Au2HgCl3I (P1)

This crystal was built from Ag2HgCl3I (P1) by replacing Ag by Au.

Our DFT code relaxed the cell in r2SCAN, with our DFT code's soft PAW datasets, plane waves to 500 eV, Gaussian smearing of 0.02 eV. That geometry also served for the hybrid HSE06 (Quantum ESPRESSO).

Computing times, on virtual CPUs of a shared AMD EPYC server
Method | k-points | One run
r2SCAN (our DFT code) | 4×4×4 | 71 s on 1 CPU
r2SCAN+D3(BJ) (GPAW) | 4×4×4 | not given
HSE06 (Quantum ESPRESSO) | 3×3×2 | not given
DD-r2SCANH (VASP) | 3×3×2 | not given
One run is the wall time to compute the 7-atom cell from scratch, at fixed geometry with those k-points, plus any analysis of its bands, orbitals and charges, which differs between methods. One run of DD-r2SCANH (VASP) leaves out the run for its permittivity.

An atom moved by 1.6 Å as the cell relaxed, so its bonds may not be those that it was built with. The cell's proportions changed by 29% as it relaxed. To within 0.02 Å, the relaxed crystal has the higher symmetry Cm. In a test of crystals so near a higher symmetry, about one in twenty had stopped over 1 meV per atom short of its minimum. The HSE06 k-mesh misses a band edge, which was reached by a step of 0.12 eV along the r2SCAN bands. Spin-orbit coupling is left out of the properties listed below, though the crystal holds Hg and I. The formation energy's elemental references include the I2 molecule.

The crystal is triclinic (P1). Its primitive cell in JSON:
{"lattice_angstrom": [[5.841, 0.0956, -0.0593], [-0.1156, 6.5872, -0.4524], [-2.805, -3.3624, 5.8394]], "species": ["Cl", "Cl", "Cl", "Au", "Au", "I", "Hg"], "fractional": [[0.1381, 0.601, 0.6982], [0.4079, 0.2862, 0.2376], [0.8918, 0.8112, 0.2055], [0.7897, 0.0007, 0.001], [0.5317, 0.7044, 0.4851], [0.6577, 0.173, 0.7371], [0.3284, 0.6656, 0.0788]]}

Method | Band gap (eV) | Formation energy (eV/atom) | Volume per atom (Å³) | Mean static permittivity
r2SCAN | 1.32 | −0.407 | 30.69 | 10.5
HSE06 | 1.96 | n/a | n/a | n/a

In r2SCAN the gap is indirect; the valence edge is mainly Cl p and Au d. The hybrid DD-r2SCANH in the program VASP disagrees on the band gap, giving 2.64 eV. LDA in the program VASP has no result, as its relaxation didn't settle in 14 steps. Local-orbital rev-vdW-DF2 in the program CP2K has no result, as it relaxes the crystal to another structure.

At 0 K, r2SCAN finds no imaginary vibration at the zone centre, though PBEsol in our DFT code finds a vibration that is very soft or unstable.